Relaxed structures: LaRh2

In LaRh2, one Rh atom in 16 was replaced by Ni, Ag or Au. All runs used one cell of 24 atoms, in which the atoms and the lattice relaxed.

LaRh2 (Fd-3m), relaxed in r2SCAN:
{"group": "Fd-3m", "origin": 2, "cell": {"a": 7.651}, "sites": [["La", "8b", 0.125, 0.125, 0.625], ["Rh", "16c", 0, 0, 0]]}

LaRh2 (Fd-3m), relaxed in r2SCAN+rVV10:
{"group": "Fd-3m", "origin": 2, "cell": {"a": 7.618}, "sites": [["La", "8b", 0.125, 0.125, 0.625], ["Rh", "16c", 0, 0, 0]]}

LaRh2 (Fd-3m), relaxed in HISS:
{"group": "Fd-3m", "origin": 2, "cell": {"a": 7.609}, "sites": [["La", "8b", 0.125, 0.125, 0.625], ["Rh", "16c", 0, 0, 0]]}

LaRh2 (Fd-3m), relaxed in HSE06:
{"group": "Fd-3m", "origin": 2, "cell": {"a": 7.619}, "sites": [["La", "8b", 0.125, 0.125, 0.625], ["Rh", "16c", 0, 0, 0]]}

Ni substituting for Rh in LaRh2 (Fd-3m), 1 in 16, relaxed in r2SCAN:
{"group": "R-3m", "cell": {"a": 10.851, "c": 13.066}, "sites": [["La", "6c", 0, 0, 0.3738], ["La", "18h", 0.0003, 0.5002, 0.3748], ["Ni", "3a", 0, 0, 0], ["Rh", "9e", 0, 0.5, 0], ["Rh", "18g", 0, 0.2495, 0.5], ["Rh", "18h", 0.083, 0.166, 0.162]]}

Ni substituting for Rh in LaRh2 (Fd-3m), 1 in 16, relaxed in PBEsol:
{"group": "R-3m", "cell": {"a": 10.743, "c": 12.956}, "sites": [["La", "6c", 0, 0, 0.374], ["La", "18h", 0.0003, 0.5001, 0.375], ["Ni", "3a", 0, 0, 0], ["Rh", "9e", 0, 0.5, 0], ["Rh", "18g", 0, 0.2496, 0.5], ["Rh", "18h", 0.083, 0.1659, 0.1625]]}

Ni substituting for Rh in LaRh2 (Fd-3m), 1 in 16, relaxed in r2SCAN+rVV10:
{"group": "R-3m", "cell": {"a": 10.802, "c": 13.011}, "sites": [["La", "6c", 0, 0, 0.3738], ["La", "18h", 0.0003, 0.5002, 0.3749], ["Ni", "3a", 0, 0, 0], ["Rh", "9e", 0, 0.5, 0], ["Rh", "18g", 0, 0.2495, 0.5], ["Rh", "18h", 0.083, 0.166, 0.162]]}

Ni substituting for Rh in LaRh2 (Fd-3m), 1 in 16, relaxed in HISS:
{"group": "R-3m", "cell": {"a": 10.798, "c": 12.983}, "sites": [["La", "6c", 0, 0, 0.3735], ["La", "18h", 0.0003, 0.5001, 0.3744], ["Ni", "3a", 0, 0, 0], ["Rh", "9e", 0, 0.5, 0], ["Rh", "18g", 0, 0.2495, 0.5], ["Rh", "18h", 0.0831, 0.1662, 0.1625]]}

Ni substituting for Rh in LaRh2 (Fd-3m), 1 in 16, relaxed in HSE06:
{"group": "R-3m", "cell": {"a": 10.808, "c": 13.009}, "sites": [["La", "6c", 0, 0, 0.3738], ["La", "18h", 0.0003, 0.5002, 0.3747], ["Ni", "3a", 0, 0, 0], ["Rh", "9e", 0, 0.5, 0], ["Rh", "18g", 0, 0.2495, 0.5], ["Rh", "18h", 0.0831, 0.1662, 0.1624]]}

Ag substituting for Rh in LaRh2 (Fd-3m), 1 in 16, relaxed in r2SCAN:
{"group": "R-3m", "cell": {"a": 10.902, "c": 13.191}, "sites": [["Ag", "3a", 0, 0, 0], ["La", "6c", 0, 0, 0.3778], ["La", "18h", 0.006, 0.503, 0.3749], ["Rh", "9e", 0, 0.5, 0], ["Rh", "18g", 0, 0.2495, 0.5], ["Rh", "18h", 0.0835, 0.167, 0.1697]]}

Ag substituting for Rh in LaRh2 (Fd-3m), 1 in 16, relaxed in PBEsol:
{"group": "R-3m", "cell": {"a": 10.794, "c": 13.074}, "sites": [["Ag", "3a", 0, 0, 0], ["La", "6c", 0, 0, 0.3777], ["La", "18h", 0.0056, 0.5028, 0.375], ["Rh", "9e", 0, 0.5, 0], ["Rh", "18g", 0, 0.2495, 0.5], ["Rh", "18h", 0.0835, 0.167, 0.1695]]}

Ag substituting for Rh in LaRh2 (Fd-3m), 1 in 16, relaxed in r2SCAN+rVV10:
{"group": "R-3m", "cell": {"a": 10.852, "c": 13.133}, "sites": [["Ag", "3a", 0, 0, 0], ["La", "6c", 0, 0, 0.3777], ["La", "18h", 0.0057, 0.5029, 0.3749], ["Rh", "9e", 0, 0.5, 0], ["Rh", "18g", 0, 0.2495, 0.5], ["Rh", "18h", 0.0835, 0.167, 0.1694]]}

Ag substituting for Rh in LaRh2 (Fd-3m), 1 in 16, relaxed in HISS:
{"group": "R-3m", "cell": {"a": 10.859, "c": 13.105}, "sites": [["Ag", "3a", 0, 0, 0], ["La", "6c", 0, 0, 0.3776], ["La", "18h", 0.0066, 0.5033, 0.3744], ["Rh", "9e", 0, 0.5, 0], ["Rh", "18g", 0, 0.2494, 0.5], ["Rh", "18h", 0.0835, 0.167, 0.1701]]}

Ag substituting for Rh in LaRh2 (Fd-3m), 1 in 16, relaxed in HSE06:
{"group": "R-3m", "cell": {"a": 10.866, "c": 13.132}, "sites": [["Ag", "3a", 0, 0, 0], ["La", "6c", 0, 0, 0.3778], ["La", "18h", 0.0065, 0.5032, 0.3746], ["Rh", "9e", 0, 0.5, 0], ["Rh", "18g", 0, 0.2494, 0.5], ["Rh", "18h", 0.0835, 0.1669, 0.1701]]}

Au substituting for Rh in LaRh2 (Fd-3m), 1 in 16, relaxed in r2SCAN:
{"group": "R-3m", "cell": {"a": 10.892, "c": 13.216}, "sites": [["Au", "3a", 0, 0, 0], ["La", "6c", 0, 0, 0.3776], ["La", "18h", 0.0058, 0.5029, 0.3748], ["Rh", "9e", 0, 0.5, 0], ["Rh", "18g", 0, 0.2496, 0.5], ["Rh", "18h", 0.0836, 0.1673, 0.1693]]}

Au substituting for Rh in LaRh2 (Fd-3m), 1 in 16, relaxed in PBEsol:
{"group": "R-3m", "cell": {"a": 10.786, "c": 13.096}, "sites": [["Au", "3a", 0, 0, 0], ["La", "6c", 0, 0, 0.3774], ["La", "18h", 0.0054, 0.5027, 0.3749], ["Rh", "9e", 0, 0.5, 0], ["Rh", "18g", 0, 0.2496, 0.5], ["Rh", "18h", 0.0837, 0.1673, 0.1691]]}

Au substituting for Rh in LaRh2 (Fd-3m), 1 in 16, relaxed in r2SCAN+rVV10:
{"group": "R-3m", "cell": {"a": 10.842, "c": 13.159}, "sites": [["Au", "3a", 0, 0, 0], ["La", "6c", 0, 0, 0.3774], ["La", "18h", 0.0056, 0.5028, 0.3749], ["Rh", "9e", 0, 0.5, 0], ["Rh", "18g", 0, 0.2496, 0.5], ["Rh", "18h", 0.0837, 0.1673, 0.1691]]}

Au substituting for Rh in LaRh2 (Fd-3m), 1 in 16, relaxed in HISS:
{"group": "R-3m", "cell": {"a": 10.841, "c": 13.134}, "sites": [["Au", "3a", 0, 0, 0], ["La", "6c", 0, 0, 0.3772], ["La", "18h", 0.0062, 0.5031, 0.3744], ["Rh", "9e", 0, 0.5, 0], ["Rh", "18g", 0, 0.2496, 0.5], ["Rh", "18h", 0.0836, 0.1672, 0.1694]]}

Au substituting for Rh in LaRh2 (Fd-3m), 1 in 16, relaxed in HSE06:
{"group": "R-3m", "cell": {"a": 10.852, "c": 13.156}, "sites": [["Au", "3a", 0, 0, 0], ["La", "6c", 0, 0, 0.3774], ["La", "18h", 0.006, 0.503, 0.3746], ["Rh", "9e", 0, 0.5, 0], ["Rh", "18g", 0, 0.2496, 0.5], ["Rh", "18h", 0.0836, 0.1672, 0.1695]]}
